Relaxed structures from a DFT study of Ag on Si's site in Si2ON2 (Cmc21)

They can include metastable forms and reference structures, such as a clean host or a free molecule. Learned potentials proposed many of the starting structures, and made any amorphous part.

A periodic cell (32 N, 16 O and 32 Si atoms), relaxed in r2SCAN:
80
Lattice="8.8846 -5.5009 0 -8.8846 -5.5009 0 0 -5.5009 -9.712" pbc="T T T"
O 0 -15.351 -9.468
O -4.442 -12.6 -9.468
O 4.443 -12.6 -9.468
O 0 -9.85 -9.468
N -2.495 -14.433 -8.956
N 2.496 -14.433 -8.957
N -6.938 -11.683 -8.956
N -1.947 -11.683 -8.957
N 1.947 -11.683 -8.956
N 6.938 -11.683 -8.957
N -2.495 -8.932 -8.956
N 2.496 -8.932 -8.957
Si -1.574 -11.83 -7.285
Si 1.573 -11.83 -7.284
Si -6.016 -9.079 -7.285
Si -2.869 -9.079 -7.285
Si 2.869 -9.079 -7.285
Si 6.016 -9.079 -7.285
Si -1.574 -6.329 -7.285
Si 1.573 -6.329 -7.285
O 0 -12.154 -7.042
O -4.443 -9.403 -7.042
O 4.442 -9.403 -7.042
O 0 -6.653 -7.042
N -2.497 -13.071 -6.529
N 2.496 -13.071 -6.528
N -6.939 -10.321 -6.529
N -1.946 -10.321 -6.528
N 1.946 -10.321 -6.529
N 6.939 -10.321 -6.528
N -2.497 -7.57 -6.529
N 2.496 -7.57 -6.528
Si -1.573 -10.174 -4.856
Si 1.574 -10.174 -4.856
Si -6.016 -7.423 -4.856
Si -2.869 -7.423 -4.856
Si 2.869 -7.423 -4.856
Si 6.016 -7.423 -4.856
Si -1.573 -4.673 -4.856
Si 1.574 -4.673 -4.856
O 0 -9.85 -4.611
O -4.442 -7.1 -4.611
O 4.443 -7.1 -4.611
O 0 -4.349 -4.611
N -1.946 -11.683 -4.101
N 1.947 -11.683 -4.1
N -6.389 -8.933 -4.101
N -2.496 -8.933 -4.1
N 2.496 -8.933 -4.101
N 6.389 -8.933 -4.1
N -1.946 -6.182 -4.101
N 1.947 -6.182 -4.1
Si -2.869 -9.08 -2.428
Si 2.869 -9.08 -2.428
Si -7.311 -6.329 -2.428
Si -1.574 -6.329 -2.428
Si 1.573 -6.329 -2.428
Si 7.311 -6.329 -2.428
Si -2.869 -3.579 -2.428
Si 2.869 -3.579 -2.428
O 0 -12.153 -2.184
O -4.443 -9.403 -2.184
O 4.442 -9.403 -2.184
O 0 -6.652 -2.184
N -1.947 -10.321 -1.672
N 1.946 -10.321 -1.673
N -6.389 -7.571 -1.672
N -2.496 -7.571 -1.673
N 2.496 -7.571 -1.672
N 6.388 -7.571 -1.673
N -1.947 -4.82 -1.672
N 1.946 -4.82 -1.673
Si -2.869 -7.424 -0.001
Si 2.869 -7.423 0
Si -7.311 -4.673 -0.001
Si -1.573 -4.673 0
Si 1.574 -4.673 -0.001
Si 7.311 -4.673 0
Si -2.869 -1.923 -0.001
Si 2.869 -1.922 0

A periodic cell (1 Ag, 32 N, 16 O and 31 Si atoms, charge -3), relaxed in r2SCAN:
80
Lattice="8.8846 -5.5009 0 -8.8846 -5.5009 0 0 -5.5009 -9.712" pbc="T T T"
Si -2.999 -12.897 -9.707
Si -1.569 -10.174 -9.692
Si -2.838 -7.38 -9.704
O 4.513 -12.397 -9.592
O -4.538 -12.447 -9.534
Si 7.304 -10.075 -9.54
O 0.02 -9.893 -9.462
N 1.96 -11.73 -9
N 2.588 -9.011 -9.011
N -6.036 -8.906 -8.985
N 6.047 -8.942 -8.996
N 1.723 -6.398 -8.978
N -1.983 -11.69 -8.949
N 6.97 -11.684 -8.924
N -2.494 -8.919 -8.942
O -0.492 -15.041 -8.472
Si -5.927 -9.106 -7.367
Si 1.533 -6.314 -7.366
Si 1.611 -11.872 -7.325
Si -1.544 -11.841 -7.292
Si -2.836 -9.07 -7.254
Si 2.836 -9.066 -7.311
Si 5.943 -9.06 -7.279
Si -1.554 -6.273 -7.257
O 0.025 -12.155 -7.068
O -4.369 -9.421 -6.89
O 4.388 -9.33 -6.912
O -0.02 -6.561 -6.854
N 2.53 -13.103 -6.564
N -6.864 -10.336 -6.574
N 1.948 -10.347 -6.575
N 2.445 -7.572 -6.558
N -2.464 -13.066 -6.52
N -1.885 -10.318 -6.526
N 6.78 -10.336 -6.471
N -2.453 -7.567 -6.506
Si 1.637 -10.202 -4.876
Si -6.001 -7.479 -4.907
Si 2.884 -7.427 -4.922
Si -1.586 -4.661 -4.861
Si 1.594 -4.703 -4.932
Si -1.518 -10.161 -4.849
Si -2.841 -7.424 -4.842
Si 6.039 -7.391 -4.849
O 4.461 -7.055 -4.667
O 0.006 -4.37 -4.691
O 0.056 -9.852 -4.631
O -4.424 -7.154 -4.614
N 1.946 -11.756 -4.203
N 2.596 -8.943 -4.193
N -1.949 -11.641 -4.071
N -6.376 -8.978 -4.135
N -2.418 -8.915 -4.069
N 6.441 -8.889 -4.081
N -1.959 -6.158 -4.069
N 1.948 -6.202 -4.137
Si 2.893 -9.095 -2.484
Si 1.609 -6.352 -2.458
Si -7.285 -6.328 -2.495
Si 2.879 -3.588 -2.458
Si -2.831 -9.086 -2.393
Si -1.564 -6.327 -2.406
Si 7.36 -6.295 -2.389
Si -2.83 -3.549 -2.414
O 0.022 -12.231 -2.294
O -4.417 -9.421 -2.242
O 4.491 -9.379 -2.221
O 0.016 -6.655 -2.208
N 1.919 -10.309 -1.984
N -6.383 -7.595 -1.725
N -2.511 -7.552 -1.653
N 2.57 -7.556 -1.733
N 6.451 -7.561 -1.654
N -1.921 -4.81 -1.657
N 1.952 -4.834 -1.706
N -1.902 -10.298 -1.596
Ag 0.936 -9.823 -0.214
Si 2.968 -7.456 -0.027
Si 1.612 -4.714 -0.019
Si 2.767 -1.898 -0.014

A periodic cell (1 Ag, 32 N, 16 O and 31 Si atoms, charge -1), relaxed in r2SCAN:
80
Lattice="8.8846 -5.5009 0 -8.8846 -5.5009 0 0 -5.5009 -9.712" pbc="T T T"
Si -2.995 -12.841 -9.686
Si -1.552 -10.142 -9.68
Si -2.845 -7.375 -9.692
O 4.478 -12.48 -9.574
O -4.56 -12.46 -9.5
Si 7.195 -10.064 -9.55
O 0.036 -9.873 -9.453
N 1.932 -11.749 -9.004
N 2.602 -9.044 -9.01
N -6.17 -8.921 -9.003
N 1.65 -6.485 -9.02
N -2.001 -11.641 -8.93
N 6.908 -11.634 -8.898
N -2.47 -8.886 -8.929
N 6.113 -8.876 -8.926
O -0.332 -15.018 -8.845
Si -5.977 -9.129 -7.362
Si 1.495 -6.368 -7.355
Si 1.577 -11.892 -7.329
Si -1.571 -11.803 -7.27
Si -2.853 -9.052 -7.253
Si 2.841 -9.111 -7.311
Si 5.933 -9.021 -7.219
Si -1.602 -6.271 -7.232
O -0.007 -12.169 -7.064
O -4.404 -9.424 -6.983
O 4.391 -9.372 -6.896
O -0.057 -6.591 -6.889
N 2.504 -13.127 -6.569
N -6.901 -10.377 -6.604
N 1.933 -10.373 -6.577
N 2.44 -7.605 -6.575
N -2.507 -13.016 -6.494
N -1.896 -10.28 -6.503
N 6.862 -10.272 -6.487
N -2.511 -7.539 -6.496
Si 1.621 -10.229 -4.892
Si -5.991 -7.507 -4.913
Si 2.877 -7.457 -4.922
Si 1.599 -4.734 -4.936
Si -1.523 -10.127 -4.83
Si -2.852 -7.391 -4.824
Si 6.033 -7.355 -4.817
Si -1.556 -4.626 -4.848
O 0.035 -4.364 -4.668
O 0.061 -9.862 -4.594
O -4.438 -7.142 -4.595
O 4.441 -7.084 -4.632
N 1.944 -11.777 -4.194
N -6.334 -9.024 -4.155
N 2.589 -8.989 -4.179
N 1.925 -6.244 -4.153
N 6.492 -8.844 -4.07
N -1.974 -6.117 -4.067
N -1.96 -11.6 -4.038
N -2.401 -8.87 -4.048
Si 2.985 -9.096 -2.5
Si -7.229 -6.416 -2.509
Si 1.575 -6.391 -2.476
Si 2.912 -3.668 -2.476
Si -2.822 -9.043 -2.384
Si -1.575 -6.299 -2.402
Si 7.379 -6.252 -2.374
Si -2.756 -3.504 -2.406
O 0.063 -12.112 -2.233
O -4.385 -9.468 -2.221
O 4.562 -9.303 -2.214
O -0.008 -6.691 -2.208
N 2.194 -10.449 -1.893
N -6.38 -7.682 -1.732
N 2.513 -7.618 -1.734
N 1.966 -4.89 -1.714
N -1.844 -10.235 -1.574
N -2.543 -7.51 -1.636
N 6.493 -7.514 -1.629
N -1.882 -4.776 -1.649
Ag 1.151 -10.09 -0.279
Si 2.921 -7.455 -0.048
Si 1.604 -4.736 -0.032
Si 2.786 -1.973 -0.038

A periodic cell (1 Ag, 32 N, 16 O and 31 Si atoms, charge -1, atomic moments summing to 1.6 μB), relaxed in r2SCAN:
80
Lattice="8.8846 -5.5009 0 -8.8846 -5.5009 0 0 -5.5009 -9.712" pbc="T T T"
Si -2.993 -12.856 -9.694
Si -1.555 -10.16 -9.684
Si -2.839 -7.386 -9.694
O 4.477 -12.513 -9.556
Si 7.17 -10.05 -9.565
O -4.548 -12.429 -9.524
O 0.034 -9.888 -9.453
N 1.945 -11.756 -8.998
N -6.108 -8.954 -8.977
N 2.569 -9.011 -8.999
N 1.728 -6.437 -8.982
O -0.4 -14.946 -8.871
N -1.992 -11.662 -8.935
N 6.908 -11.635 -8.91
N -2.462 -8.898 -8.928
N 6.036 -8.898 -8.945
Si 1.581 -11.896 -7.321
Si -1.562 -11.821 -7.275
Si -5.949 -9.138 -7.319
Si -2.833 -9.061 -7.251
Si 2.83 -9.105 -7.297
Si 1.514 -6.359 -7.313
Si 5.917 -9.029 -7.234
Si -1.603 -6.269 -7.246
O 0.001 -12.188 -7.063
O -4.381 -9.436 -6.953
O 4.376 -9.377 -6.886
O -0.051 -6.59 -6.922
N 2.522 -13.128 -6.57
N -6.894 -10.371 -6.575
N 1.922 -10.371 -6.578
N 2.439 -7.603 -6.554
N -2.509 -13.028 -6.503
N -1.879 -10.294 -6.51
N 6.853 -10.278 -6.494
N -2.499 -7.544 -6.501
Si 1.615 -10.23 -4.886
Si -5.998 -7.503 -4.907
Si 2.883 -7.459 -4.905
Si 1.592 -4.733 -4.908
Si -1.57 -4.636 -4.852
Si -1.52 -10.138 -4.833
Si -2.857 -7.4 -4.829
Si 6.034 -7.365 -4.824
O 0.023 -4.374 -4.667
O 0.058 -9.85 -4.59
O -4.441 -7.143 -4.596
O 4.446 -7.074 -4.632
N 1.913 -11.792 -4.215
N 2.596 -8.99 -4.187
N -6.345 -9.018 -4.146
N -2.417 -8.886 -4.061
N 6.475 -8.858 -4.074
N 1.928 -6.245 -4.136
N -1.974 -6.13 -4.072
N -1.952 -11.615 -4.048
Si 2.966 -9.122 -2.504
Si -7.248 -6.403 -2.52
Si 1.573 -6.398 -2.46
Si 2.902 -3.661 -2.469
Si -2.832 -9.055 -2.395
Si -1.579 -6.309 -2.406
Si 7.371 -6.264 -2.377
Si -2.773 -3.516 -2.408
O 0.049 -12.142 -2.227
O -4.399 -9.462 -2.22
O 4.547 -9.31 -2.205
O -0.011 -6.687 -2.202
N 2.151 -10.443 -1.935
N -6.389 -7.672 -1.732
N 2.5 -7.636 -1.72
N 1.968 -4.893 -1.704
N -1.895 -4.788 -1.65
N -1.873 -10.252 -1.587
N -2.54 -7.524 -1.643
N 6.481 -7.526 -1.633
Ag 1.203 -10.082 -0.184
Si 2.815 -1.959 -0.053
Si 2.924 -7.468 -0.048
Si 1.603 -4.738 -0.026

A periodic cell (1 Ag, 32 N, 16 O and 31 Si atoms, charge +1, atomic moments summing to 1.5 μB), relaxed in r2SCAN:
80
Lattice="8.8846 -5.5009 0 -8.8846 -5.5009 0 0 -5.5009 -9.712" pbc="T T T"
Si -2.95 -12.846 -9.699
Si -1.557 -10.16 -9.69
Si -2.84 -7.41 -9.698
Si 7.165 -10.097 -9.592
O 4.467 -12.56 -9.549
O -4.522 -12.468 -9.496
O 0.024 -9.861 -9.46
N 2.663 -14.416 -8.967
N 1.938 -11.728 -8.99
N 2.538 -8.991 -8.991
N 1.729 -6.443 -8.996
O -0.332 -15 -8.939
N -1.974 -11.659 -8.932
N 6.905 -11.652 -8.917
N -2.469 -8.909 -8.933
N 6.144 -8.885 -8.932
Si 1.566 -11.878 -7.312
Si -1.568 -11.818 -7.267
Si -5.975 -9.129 -7.291
Si -2.841 -9.069 -7.259
Si 2.841 -9.106 -7.29
Si 1.502 -6.37 -7.286
Si 5.944 -9.033 -7.221
Si -1.618 -6.292 -7.245
O -0.003 -12.189 -7.055
O -4.406 -9.446 -7.023
O -0.058 -6.629 -6.954
O 4.393 -9.395 -6.942
N 2.515 -13.11 -6.563
N -6.924 -10.364 -6.58
N 1.92 -10.358 -6.569
N 2.459 -7.596 -6.556
N -2.513 -13.03 -6.499
N -1.895 -10.296 -6.505
N 6.883 -10.285 -6.503
N -2.519 -7.552 -6.505
Si 1.6 -10.207 -4.89
Si -5.973 -7.489 -4.902
Si 2.886 -7.437 -4.901
Si 1.576 -4.716 -4.9
Si -1.532 -10.141 -4.832
Si -2.848 -7.402 -4.829
Si 6.03 -7.372 -4.821
Si -1.568 -4.639 -4.849
O 0.019 -4.346 -4.653
O 0.048 -9.862 -4.57
O -4.431 -7.126 -4.587
O 4.443 -7.075 -4.612
N 1.951 -11.758 -4.183
N 2.578 -8.976 -4.174
N -1.946 -11.626 -4.051
N -6.342 -9.004 -4.147
N -2.428 -8.891 -4.062
N 6.448 -8.875 -4.079
N 1.924 -6.23 -4.138
N -1.954 -6.139 -4.081
Si 2.988 -9.078 -2.518
Si -7.263 -6.443 -2.52
Si 1.552 -6.379 -2.469
Si 2.918 -3.67 -2.475
Si -2.831 -9.05 -2.4
Si -1.579 -6.309 -2.412
Si 7.352 -6.269 -2.387
Si -2.772 -3.528 -2.411
O 0.05 -12.094 -2.187
O -4.393 -9.466 -2.2
O 4.537 -9.32 -2.174
O -0.013 -6.688 -2.185
N 2.192 -10.456 -1.893
N -6.375 -7.667 -1.731
N 2.468 -7.639 -1.713
N 1.971 -4.886 -1.704
N -1.899 -4.794 -1.654
N -1.867 -10.255 -1.596
N -2.537 -7.525 -1.648
N 6.473 -7.532 -1.639
Ag 1.228 -10.101 -0.223
Si 2.904 -7.419 -0.051
Si 2.856 -1.981 -0.06
Si 1.576 -4.722 -0.035

A periodic cell (1 Ag, 32 N, 16 O and 31 Si atoms, charge -2, atomic moments summing to 0.8 μB), relaxed in r2SCAN:
80
Lattice="8.8846 -5.5009 0 -8.8846 -5.5009 0 0 -5.5009 -9.712" pbc="T T T"
Si -3.018 -12.856 -9.689
Si -1.561 -10.153 -9.681
Si -2.842 -7.367 -9.696
O 4.496 -12.421 -9.603
O -4.569 -12.429 -9.52
Si 7.184 -10.046 -9.549
O 0.029 -9.885 -9.451
N 1.943 -11.748 -9.002
N 2.601 -9.034 -9.01
N -6.073 -8.915 -8.987
N 1.669 -6.459 -8.994
N -2.003 -11.659 -8.935
N 6.926 -11.638 -8.904
N -2.481 -8.892 -8.93
N 6.015 -8.902 -8.948
O -0.426 -14.933 -8.809
Si -5.939 -9.117 -7.364
Si 1.51 -6.342 -7.357
Si 1.589 -11.892 -7.328
Si -1.56 -11.818 -7.278
Si 2.827 -9.093 -7.308
Si -2.844 -9.056 -7.248
Si 5.91 -9.029 -7.237
Si -1.589 -6.263 -7.24
O 0.003 -12.174 -7.065
O -4.379 -9.428 -6.913
O 4.372 -9.359 -6.868
O -0.046 -6.558 -6.875
N 2.521 -13.118 -6.567
N -6.882 -10.356 -6.593
N 1.924 -10.363 -6.581
N 2.435 -7.591 -6.566
N -2.501 -13.029 -6.505
N -1.879 -10.29 -6.513
N 6.833 -10.28 -6.487
N -2.489 -7.541 -6.498
Si 1.626 -10.222 -4.887
Si -5.998 -7.498 -4.913
Si 2.877 -7.445 -4.922
Si 1.599 -4.722 -4.935
Si -1.568 -4.632 -4.855
Si -1.518 -10.135 -4.836
Si -2.851 -7.397 -4.828
Si 6.032 -7.362 -4.828
O 0.024 -4.364 -4.679
O 0.06 -9.852 -4.598
O -4.435 -7.145 -4.598
O 4.446 -7.065 -4.645
N 1.93 -11.78 -4.215
N 2.595 -8.971 -4.193
N -6.351 -9.008 -4.147
N -2.408 -8.882 -4.057
N 6.475 -8.853 -4.074
N 1.93 -6.229 -4.145
N -1.971 -6.125 -4.067
N -1.961 -11.608 -4.049
Si 2.955 -9.1 -2.501
Si -7.246 -6.382 -2.516
Si 1.588 -6.381 -2.465
Si 2.893 -3.639 -2.468
Si -2.832 -9.055 -2.39
Si -1.574 -6.309 -2.4
Si 7.375 -6.263 -2.378
Si -2.778 -3.514 -2.408
O 0.047 -12.161 -2.271
O -4.402 -9.452 -2.233
O 4.543 -9.318 -2.22
O -0.003 -6.681 -2.208
N 2.115 -10.408 -1.954
N -6.387 -7.652 -1.73
N 2.536 -7.598 -1.734
N 1.957 -4.871 -1.709
N -1.876 -10.254 -1.582
N -2.54 -7.523 -1.638
N 6.488 -7.528 -1.635
N -1.897 -4.786 -1.649
Ag 1.111 -10.035 -0.254
Si 2.949 -7.464 -0.036
Si 1.609 -4.732 -0.023
Si 2.767 -1.941 -0.028

A periodic cell (1 Ag, 32 N, 16 O and 31 Si atoms, atomic moments summing to 0.8 μB), relaxed in r2SCAN:
80
Lattice="8.8846 -5.5009 0 -8.8846 -5.5009 0 0 -5.5009 -9.712" pbc="T T T"
Si -2.968 -12.839 -9.694
Si -1.556 -10.147 -9.688
Si -2.849 -7.393 -9.695
Si 7.179 -10.073 -9.566
O -4.537 -12.452 -9.502
O 4.459 -12.55 -9.539
O 0.03 -9.865 -9.459
N 1.934 -11.737 -9.004
N 2.547 -8.992 -9.003
N -6.185 -8.948 -9.004
N 1.707 -6.434 -9.02
O -0.332 -15.016 -8.869
N -1.987 -11.645 -8.932
N 6.891 -11.636 -8.909
N -2.464 -8.893 -8.93
N 6.125 -8.874 -8.931
Si 1.57 -11.879 -7.325
Si -1.571 -11.807 -7.269
Si -5.984 -9.129 -7.33
Si -2.849 -9.057 -7.258
Si 2.835 -9.099 -7.303
Si 1.497 -6.358 -7.314
Si 5.936 -9.022 -7.222
Si -1.621 -6.276 -7.241
O -0.006 -12.173 -7.064
O -4.41 -9.429 -7.018
O -0.063 -6.614 -6.951
O 4.386 -9.374 -6.929
N 2.509 -13.116 -6.577
N -6.921 -10.364 -6.593
N 1.923 -10.359 -6.58
N 2.445 -7.592 -6.569
N -2.51 -13.02 -6.497
N -1.903 -10.286 -6.504
N 6.865 -10.276 -6.494
N -2.518 -7.543 -6.5
Si 1.605 -10.217 -4.894
Si -5.987 -7.495 -4.914
Si 2.881 -7.446 -4.911
Si 1.584 -4.721 -4.915
Si -1.53 -10.129 -4.831
Si -2.856 -7.392 -4.826
Si 6.032 -7.357 -4.819
Si -1.567 -4.628 -4.849
O 0.024 -4.353 -4.663
O 0.051 -9.851 -4.59
O -4.44 -7.129 -4.594
O 4.442 -7.073 -4.628
N 1.929 -11.771 -4.203
N -6.334 -9.013 -4.159
N 2.584 -8.984 -4.182
N -2.418 -8.876 -4.056
N 6.47 -8.852 -4.074
N 1.921 -6.236 -4.149
N -1.968 -6.123 -4.075
N -1.952 -11.608 -4.042
Si 2.985 -9.097 -2.511
Si -7.245 -6.424 -2.524
Si 1.562 -6.386 -2.475
Si 2.918 -3.67 -2.483
Si -2.824 -9.044 -2.392
Si -1.578 -6.298 -2.409
Si 7.369 -6.258 -2.378
Si -2.767 -3.509 -2.409
O 0.057 -12.114 -2.205
O -4.387 -9.468 -2.209
O 4.551 -9.307 -2.196
O -0.013 -6.686 -2.199
N 2.18 -10.451 -1.908
N -6.375 -7.675 -1.743
N 2.487 -7.631 -1.729
N 1.969 -4.886 -1.714
N -1.89 -4.779 -1.653
N -1.846 -10.238 -1.582
N -2.541 -7.513 -1.643
N 6.475 -7.514 -1.633
Ag 1.179 -10.103 -0.255
Si 2.899 -7.446 -0.061
Si 2.835 -1.968 -0.071
Si 1.587 -4.725 -0.041

A periodic cell (1 Ag, 32 N, 16 O and 31 Si atoms, atomic moments summing to 2.4 μB), relaxed in r2SCAN:
80
Lattice="8.8846 -5.5009 0 -8.8846 -5.5009 0 0 -5.5009 -9.712" pbc="T T T"
Si -1.565 -10.168 -9.702
Si 7.123 -10.083 -9.67
O 4.513 -12.445 -9.563
O -4.533 -12.455 -9.532
O 0.017 -9.878 -9.447
O -0.409 -14.831 -9.219
N -1.985 -11.673 -8.951
N 1.952 -11.732 -8.979
N 2.553 -9.001 -8.978
N 6.069 -8.913 -8.957
N 1.764 -6.431 -8.951
N 6.969 -11.642 -8.947
N -6.037 -8.889 -8.935
N -2.481 -8.906 -8.946
Si 1.577 -11.886 -7.304
Si -1.56 -11.829 -7.288
Si -5.909 -9.115 -7.262
Si -2.816 -9.063 -7.261
Si 2.836 -9.112 -7.278
Si 1.541 -6.365 -7.272
Si -1.582 -6.276 -7.268
Si 5.925 -9.043 -7.244
O 0.002 -12.217 -7.073
O -4.357 -9.443 -6.911
O 4.386 -9.41 -6.904
O -0.03 -6.596 -6.931
N -6.888 -10.353 -6.568
N 1.907 -10.362 -6.556
N 2.528 -13.106 -6.543
N -2.523 -13.035 -6.526
N -1.855 -10.296 -6.534
N 6.897 -10.274 -6.531
N 2.462 -7.606 -6.532
N -2.496 -7.535 -6.529
Si 1.594 -10.205 -4.87
Si -1.531 -10.148 -4.85
Si -5.993 -7.47 -4.878
Si -2.857 -7.399 -4.855
Si 2.884 -7.442 -4.882
Si 1.586 -4.709 -4.895
Si -1.567 -4.645 -4.868
Si 6.024 -7.386 -4.846
O 0.019 -4.356 -4.667
O 0.039 -9.844 -4.568
O -4.436 -7.115 -4.596
O 4.446 -7.077 -4.615
N 1.924 -11.751 -4.165
N 2.568 -8.969 -4.158
N -1.946 -11.643 -4.091
N -6.367 -8.984 -4.133
N -2.455 -8.901 -4.101
N 6.436 -8.889 -4.098
N 1.935 -6.22 -4.124
N -1.954 -6.146 -4.097
Si 2.951 -9.085 -2.489
Si -7.305 -6.403 -2.49
Si 1.567 -6.378 -2.451
Si 2.868 -3.639 -2.46
Si -2.874 -9.054 -2.441
Si -1.575 -6.323 -2.426
Si 7.322 -6.289 -2.418
Si -2.8 -3.55 -2.427
O 0.006 -12.119 -2.2
O -4.438 -9.425 -2.22
O 4.515 -9.36 -2.191
O -0.008 -6.695 -2.203
N 2.066 -10.398 -1.903
N -1.969 -10.293 -1.652
N -6.422 -7.647 -1.71
N 2.51 -7.61 -1.695
N 6.455 -7.557 -1.662
N -2.538 -7.542 -1.669
N 1.949 -4.874 -1.69
N -1.904 -4.806 -1.667
Ag 1.353 -10.043 -0.04
Si -2.971 -7.362 -0.007
Si 2.965 -7.398 -0.036
Si 1.582 -4.722 -0.014
Si 2.831 -1.973 -0.041
Si -2.819 -1.89 -0.003

A periodic cell (1 Ag, 32 N, 16 O and 31 Si atoms, charge -4, atomic moments summing to 0.7 μB), relaxed in r2SCAN:
80
Lattice="8.8846 -5.5009 0 -8.8846 -5.5009 0 0 -5.5009 -9.712" pbc="T T T"
Ag 0.799 -15.256 -9.706
Si -1.571 -10.224 -9.7
O 4.517 -12.487 -9.566
O -4.525 -12.446 -9.553
Si 7.371 -10.122 -9.578
O 0.015 -9.913 -9.471
N 6.106 -8.972 -9.089
N 2.723 -14.385 -8.97
N 6.987 -11.759 -8.982
N -1.955 -11.748 -8.967
N 2.016 -11.681 -9.005
N -2.504 -8.984 -8.968
N 2.562 -8.957 -9.023
N 1.746 -6.323 -8.965
O 7.897 -9.874 -7.846
Si -5.935 -9.093 -7.357
Si -1.507 -11.881 -7.307
Si 1.677 -11.828 -7.331
Si 6.18 -9.183 -7.345
Si -2.808 -9.081 -7.271
Si 2.94 -9.027 -7.339
Si 1.538 -6.314 -7.343
Si -1.499 -6.135 -7.3
O 0.087 -12.1 -7.115
O 4.503 -9.182 -7.071
O -4.368 -9.41 -6.952
O 0.005 -6.589 -6.827
N 2.554 -13.081 -6.562
N -6.864 -10.322 -6.561
N 2.055 -10.318 -6.577
N 2.47 -7.561 -6.556
N -2.306 -13.17 -6.52
N -1.911 -10.38 -6.548
N -2.372 -7.606 -6.546
N 6.445 -10.554 -6.266
Si -1.521 -10.207 -4.877
Si 1.662 -10.178 -4.895
Si -5.988 -7.458 -4.902
Si -2.808 -7.454 -4.901
Si 6.076 -7.469 -4.89
Si 2.906 -7.412 -4.922
Si 1.553 -4.689 -4.931
Si -1.663 -4.753 -4.817
O 0.063 -9.874 -4.705
O 4.499 -7.076 -4.726
O -0.052 -4.409 -4.743
O -4.402 -7.196 -4.628
N 1.974 -11.72 -4.192
N 2.587 -8.916 -4.173
N -1.923 -11.708 -4.118
N -2.434 -8.968 -4.11
N -6.442 -8.942 -4.133
N 6.412 -8.944 -4.05
N 1.967 -6.181 -4.13
N -1.92 -6.254 -4.03
Si 2.851 -9.102 -2.458
Si -7.319 -6.287 -2.489
Si 1.617 -6.335 -2.451
Si 2.85 -3.55 -2.464
Si -2.849 -9.131 -2.433
Si -1.554 -6.388 -2.388
Si 7.324 -6.343 -2.425
Si -2.867 -3.606 -2.401
O 0.003 -12.249 -2.304
O -4.455 -9.399 -2.287
O 4.447 -9.428 -2.186
O 0.038 -6.664 -2.167
N 1.825 -10.267 -1.943
N -1.979 -10.375 -1.666
N -6.399 -7.552 -1.726
N -2.515 -7.601 -1.68
N 6.431 -7.617 -1.675
N 2.578 -7.54 -1.728
N -1.939 -4.864 -1.658
N 1.937 -4.806 -1.71
Si -2.992 -7.441 -0.025
Si 2.958 -7.45 -0.028
Si 1.616 -4.68 -0.022
Si -2.825 -1.939 -0.006
Si 2.766 -1.85 -0.02

A periodic cell (1 Ag, 32 N, 16 O and 31 Si atoms, charge -5), relaxed in r2SCAN:
80
Lattice="8.8846 -5.5009 0 -8.8846 -5.5009 0 0 -5.5009 -9.712" pbc="T T T"
Si -1.575 -10.219 -9.678
Si -2.781 -7.381 -9.699
Si -1.391 -15.52 -9.557
O -4.533 -12.46 -9.574
O 4.546 -12.443 -9.603
O 0.021 -9.936 -9.457
N 6.102 -8.976 -9.056
N -1.985 -11.736 -8.953
N 2.028 -11.703 -9.017
N 7.013 -11.697 -8.958
N -2.486 -8.953 -8.958
N 2.563 -8.974 -9.034
N -6.061 -8.902 -9
N 1.743 -6.338 -8.981
O 7.803 -9.858 -7.698
Si -5.922 -9.112 -7.382
Si 1.514 -6.313 -7.37
Si -1.522 -11.892 -7.3
Si 1.667 -11.848 -7.348
Si 6.169 -9.212 -7.312
Si -2.802 -9.073 -7.262
Si 2.923 -9.033 -7.347
Si -1.534 -6.072 -7.268
O 0.077 -12.119 -7.128
O 4.481 -9.176 -7.06
O -4.361 -9.427 -6.933
O -0.016 -6.564 -6.826
N 2.55 -13.101 -6.582
N -6.868 -10.329 -6.578
N 2.034 -10.331 -6.591
N 2.442 -7.567 -6.567
N -2.335 -13.166 -6.508
N -1.896 -10.375 -6.547
N -2.38 -7.603 -6.537
N 6.309 -10.596 -6.184
Si 1.527 -4.709 -4.952
Si -1.524 -10.197 -4.871
Si 1.658 -10.192 -4.903
Si -6.009 -7.478 -4.919
Si 6.078 -7.463 -4.879
Si -2.827 -7.441 -4.9
Si 2.901 -7.424 -4.942
Si -1.701 -4.765 -4.803
O -0.078 -4.44 -4.759
O 0.064 -9.862 -4.691
O 4.491 -7.083 -4.72
O -4.428 -7.213 -4.624
N 1.944 -11.746 -4.222
N -6.469 -8.962 -4.151
N 2.605 -8.932 -4.194
N -1.919 -11.702 -4.123
N -2.445 -8.958 -4.115
N 1.955 -6.198 -4.145
N 6.442 -8.924 -4.028
N -1.939 -6.26 -3.998
Si 2.905 -9.114 -2.479
Si 1.617 -6.358 -2.461
Si -7.298 -6.292 -2.499
Si 2.828 -3.567 -2.481
Si -2.865 -9.14 -2.434
Si -1.556 -6.4 -2.365
Si 7.327 -6.309 -2.42
Si -2.814 -3.582 -2.379
O 0.013 -12.199 -2.317
O -4.479 -9.391 -2.314
O 4.501 -9.385 -2.195
O 0.039 -6.678 -2.176
N 1.97 -10.32 -1.953
N -2.034 -10.38 -1.688
N -6.424 -7.585 -1.736
N -2.53 -7.606 -1.671
N 2.604 -7.548 -1.75
N 1.929 -4.828 -1.718
N 6.49 -7.609 -1.648
N -1.918 -4.864 -1.639
Ag 0.842 -9.623 -0.068
Si -2.995 -7.463 -0.009
Si 2.999 -7.458 -0.044
Si 1.619 -4.7 -0.026
Si 2.758 -1.86 -0.032
